Computed properties of Hf2NbTe6 (C2/m)

Hf2NbTe6 was modelled from Hf2TiTe6 (C2/m) by replacing Ti by Nb.

Method
The geometry is from rev-vdW-DF2 (VASP, 500 eV cutoff) under symmetry constraints.

Computing times, on virtual CPUs of a shared AMD EPYC server
Method | k-points | One run
rev-vdW-DF2 (VASP) | 9×4×9 | not given
r2SCAN+D3(BJ) (GPAW) | 9×4×9 | 20 min on 8 CPUs
MGGAC (VASP) | 9×4×9 | not given
One run is the wall time to compute the 9-atom cell from scratch, at fixed geometry with those k-points, plus any analysis of its bands, orbitals and charges, which differs between methods.

The density of states is a broadened average over interpolated bands, and can be 20% or more from the value at the Fermi level itself.

Structure
data_Hf2NbTe6
_symmetry_space_group_name_H-M 'C2/m'
_symmetry_Int_Tables_number 12
_cell_length_a 17.802
_cell_length_b 3.815
_cell_length_c 8.243
_cell_angle_alpha 90
_cell_angle_beta 109.29
_cell_angle_gamma 90
loop_
_atom_site_label
_atom_site_fract_x
_atom_site_fract_y
_atom_site_fract_z
Nb1 0 0 0
Te1 0.1669 0 0.0712
Te2 0.1642 0 0.5889
Te3 0.496 0 0.2509
Hf1 0.6645 0 0.3279

Properties
Formation energy (eV/atom): rev-vdW-DF2 gives −0.651
Volume per atom (Å³): rev-vdW-DF2 gives 29.35
Density of states at E_F (states/eV per atom): rev-vdW-DF2 gives 0.53

It has no band gap in rev-vdW-DF2, and the states at the Fermi level are mainly Nb d, Te p and Hf d.